Relaxed structures: InAlPSb

One point defect at a time was put into InAlPSb: Al vacancy; In-on-Al antisite; P-on-Sb antisite. The perfect cell has 32 atoms. Its lattice was held, and the atoms relaxed.

A neutral Al vacancy in InAlPSb (P21/m), 32-atom cell, relaxed in PBEsol (our DFT code):
31
Lattice="-7.3368 4.9559 0.1146 -7.3368 -4.9559 0.1146 3.2934 0 9.6766" pbc="T T T"
In -8.563 -3.544 1.399
In -4.752 -3.491 1.395
In -4.752 1.013 1.395
In -8.563 1.066 1.399
Sb -6.136 3.717 1.604
Sb -2.667 -1.239 1.674
Sb -10.491 -1.239 1.851
Sb -6.597 -1.239 1.875
P -0.814 0.98 3.808
P -8.151 1.498 3.923
P -4.564 -3.698 4.077
P -4.564 1.22 4.077
Al -4.956 -1.239 4.494
Al -1.065 -1.239 4.486
Al -4.667 3.717 4.487
Al -2.557 1.295 5.363
Al -9.894 1.183 5.477
Al -6.456 -3.665 5.555
Al -6.456 1.187 5.555
P -6.914 -1.239 5.922
P -3.015 -1.239 5.886
P -10.013 -1.239 5.957
P -6.504 3.717 6.043
Sb -1.279 1.19 8.007
Sb -4.982 -3.668 8.129
Sb -4.982 1.19 8.129
Sb -8.616 1.288 8.121
In -3.341 3.717 8.345
In -6.995 -1.239 8.547
In -3.211 -1.239 8.527
In 0.397 -1.239 8.479

A neutral Al vacancy in InAlPSb (P21/m), 32-atom cell, relaxed in r2SCAN (VASP):
31
Lattice="-7.6043 4.9659 0.3608 -7.6043 -4.9659 0.3608 3.0876 0 9.6091" pbc="T T T"
Sb -2.812 -1.241 1.524
In -8.971 -3.585 1.739
In -5.02 -3.338 1.653
In -5.02 0.855 1.653
In -8.971 1.102 1.739
Sb -7.024 -1.241 1.927
Sb -6.011 3.724 1.911
Sb -10.736 -1.241 2.059
P -0.981 0.943 3.913
P -4.819 -3.511 4.323
P -4.819 1.028 4.323
P -8.585 1.54 4.274
Al -5.159 3.724 4.572
Al -1.18 -1.241 4.651
Al -5.04 -1.241 5.11
Al -2.73 1.365 5.431
Al -6.756 -3.638 5.721
Al -6.756 1.155 5.721
Al -10.334 1.118 5.792
P -10.725 -1.241 6.049
P -2.998 -1.241 6.197
P -7.076 -1.241 6.307
P -6.821 3.724 6.284
Sb -1.771 1.215 8.136
In -3.865 3.724 8.206
In -0.171 -1.241 8.337
Sb -5.459 -3.734 8.376
Sb -5.459 1.251 8.376
Sb -9.376 1.268 8.497
In -3.941 -1.241 8.657
In -7.866 -1.241 8.775

A neutral In-on-Al antisite in InAlPSb (P21/m), 32-atom cell, relaxed in PBEsol (our DFT code):
32
Lattice="-7.3368 4.9559 0.1146 -7.3368 -4.9559 0.1146 3.2934 0 9.6766" pbc="T T T"
In -8.223 -3.726 1.422
In -4.563 1.055 1.37
In -8.223 1.248 1.422
In -11.9 1.423 1.485
Sb -10.39 -1.239 1.724
Sb -2.621 -1.239 1.728
Sb -6.524 -1.239 1.807
Sb -6.193 3.717 1.773
P -4.568 -3.73 4.025
P -0.892 1.063 3.956
P -4.568 1.252 4.025
P -8.229 1.415 4.071
In -8.641 -1.239 4.151
Al -4.919 -1.239 4.289
Al -1.297 -1.239 4.42
Al -4.961 3.717 4.39
Al -2.722 1.233 5.528
Al -6.388 -3.71 5.568
Al -10.059 1.245 5.643
Al -6.388 1.232 5.568
P -6.723 -1.239 5.872
P -3.154 -1.239 5.875
P -10.458 -1.239 6.001
P -6.741 3.717 5.98
Sb -1.314 1.21 8.049
Sb -4.979 -3.712 8.111
Sb -4.979 1.234 8.111
Sb -8.65 1.268 8.164
In -6.91 -1.239 8.476
In -3.227 -1.239 8.503
In 0.506 -1.239 8.477
In -3.188 3.717 8.508

A neutral In-on-Al antisite in InAlPSb (P21/m), 32-atom cell, relaxed in r2SCAN (VASP):
32
Lattice="-7.6043 4.9659 0.3608 -7.6043 -4.9659 0.3608 3.0876 0 9.6091" pbc="T T T"
In -4.535 0.925 1.635
Sb -2.538 -1.241 1.665
In -8.219 -3.807 1.785
In -8.219 1.324 1.785
Sb -6.318 3.724 1.911
Sb -10.965 -1.241 2.029
Sb -6.738 -1.241 2.005
In -12.139 1.558 1.995
P -1.087 1.106 4.083
P -4.894 -3.73 4.294
P -4.894 1.247 4.294
In -9.165 -1.241 4.407
Al -1.551 -1.241 4.399
P -8.691 1.377 4.444
Al -5.358 -1.241 4.536
Al -5.316 3.724 4.6
Al -2.93 1.237 5.649
Al -6.739 -3.704 5.804
Al -6.739 1.221 5.804
P -3.404 -1.241 5.87
Al -10.534 1.246 6.01
P -7.172 -1.241 6.089
P -7.166 3.724 6.102
P -10.99 -1.241 6.319
Sb -1.761 1.19 8.225
In 0.021 -1.241 8.346
Sb -5.584 -3.656 8.418
Sb -5.584 1.173 8.418
In -3.791 -1.241 8.543
In -3.879 3.724 8.547
Sb -9.365 1.293 8.585
In -7.694 -1.241 8.694

A neutral P-on-Sb antisite in InAlPSb (P21/m), 32-atom cell, relaxed in PBEsol (our DFT code):
32
Lattice="-7.3368 4.9559 0.1146 -7.3368 -4.9559 0.1146 3.2934 0 9.6766" pbc="T T T"
In -4.256 1.094 1.354
In -7.797 -3.242 1.531
In -7.797 0.764 1.531
In -11.593 1.384 1.469
P -5.972 -1.239 1.716
Sb -2.428 -1.239 1.686
Sb -6.822 3.717 1.783
Sb -10.169 -1.239 1.858
P -4.741 -3.792 3.966
P -1.043 1.225 4.001
P -4.741 1.314 3.966
Al -5.194 -1.239 4.099
P -8.38 1.253 4.116
Al -5.098 3.717 4.341
Al -8.873 -1.239 4.438
Al -1.414 -1.239 4.356
Al -2.931 1.246 5.515
Al -6.509 -3.692 5.594
Al -10.268 1.232 5.629
Al -6.509 1.214 5.594
P -3.356 -1.239 5.705
P -6.912 -1.239 5.771
P -6.878 3.717 5.949
P -10.628 -1.239 6.038
Sb -4.94 -3.635 8.15
Sb -4.94 1.157 8.15
Sb -1.325 1.255 8.054
Sb -8.662 1.223 8.168
In 0.818 -1.239 8.431
In -6.757 -1.239 8.496
In -2.967 -1.239 8.48
In -3.001 3.717 8.559

A neutral P-on-Sb antisite in InAlPSb (P21/m), 32-atom cell, relaxed in r2SCAN (VASP):
32
Lattice="-7.6043 4.9659 0.3608 -7.6043 -4.9659 0.3608 3.0876 0 9.6091" pbc="T T T"
Sb -2.519 -1.241 1.623
In -4.375 1.114 1.616
In -8.053 -3.203 1.853
In -8.053 0.72 1.853
P -6.217 -1.241 2.005
In -11.979 1.369 1.977
Sb -7.23 3.724 2
Sb -10.476 -1.241 2.165
P -1.128 1.231 4.101
P -4.972 -3.862 4.216
P -4.972 1.379 4.216
Al -5.498 -1.241 4.304
Al -1.49 -1.241 4.321
P -8.733 1.252 4.462
Al -9.26 -1.241 4.734
Al -5.313 3.724 4.691
P -3.488 -1.241 5.629
Al -3.013 1.253 5.59
Al -6.765 -3.683 5.818
Al -6.765 1.2 5.818
P -7.227 -1.241 5.951
Al -10.618 1.23 5.951
P -7.202 3.724 6.139
P -10.982 -1.241 6.409
In -0.09 -1.241 8.34
Sb -1.818 1.258 8.265
In -3.7 -1.241 8.354
Sb -5.556 -3.608 8.45
Sb -5.556 1.125 8.45
Sb -9.423 1.225 8.626
In -7.557 -1.241 8.704
In -3.906 3.724 8.66
